Relaxed structures: MnPtPdSn

In MnPtPdSn at 4 GPa, every Sn atom was replaced by Al, Si or Zn. Each began in the structure of MnPtPdSn, and the atoms and the lattice relaxed at 4 GPa within its symmetry.

MnPtPdAl (F-43m), at 4 GPa, spin-polarized, relaxed in PBEsol (GPAW):
{"group": "F-43m", "cell": {"a": 6.07}, "sites": [["Al", "4a", 0, 0, 0], ["Mn", "4b", 0, 0, 0.5], ["Pd", "4d", 0.25, 0.25, 0.75], ["Pt", "4c", 0.25, 0.25, 0.25]]}

MnPtPdSi (F-43m), at 4 GPa, spin-polarized, relaxed in PBEsol (GPAW):
{"group": "F-43m", "cell": {"a": 6.025}, "sites": [["Mn", "4b", 0, 0, 0.5], ["Pd", "4d", 0.25, 0.25, 0.75], ["Pt", "4c", 0.25, 0.25, 0.25], ["Si", "4a", 0, 0, 0]]}

MnPtPdZn (F-43m), at 4 GPa, spin-polarized, relaxed in PBEsol (GPAW):
{"group": "F-43m", "cell": {"a": 6.042}, "sites": [["Mn", "4b", 0, 0, 0.5], ["Pd", "4d", 0.25, 0.25, 0.75], ["Pt", "4c", 0.25, 0.25, 0.25], ["Zn", "4a", 0, 0, 0]]}
